Relaxed structures: TiAg

Films of TiAg with (100) faces were cut to different thicknesses. Each has the bulk's composition, and bare surfaces. Indices refer to the conventional cell of the ordered crystal (P4/nmm). On the cubic axes of the simpler crystal in which Ti and Ag aren't told apart, (100) is of the type {110}. The in-plane lattice was held at the bulk's, and all atoms relaxed.

The (100) surface of TiAg (P4/nmm), 10.1 Å film, relaxed in PBEsol (VASP):
14
Lattice="2.8719 0 0 0 8.0396 0 0 0 21.6157" pbc="T T F"
Ag 0 2.763 6.501
Ti 0 7.308 6.655
Ag 1.436 5.033 7.676
Ti 1.436 0.97 8.07
Ag 0 3.089 9.359
Ti 0 7.031 9.374
Ti 1.436 0.909 10.808
Ag 1.436 5.04 10.808
Ti 0 7.031 12.242
Ag 0 3.089 12.257
Ti 1.436 0.97 13.546
Ag 1.436 5.033 13.94
Ti 0 7.308 14.96
Ag 0 2.763 15.114
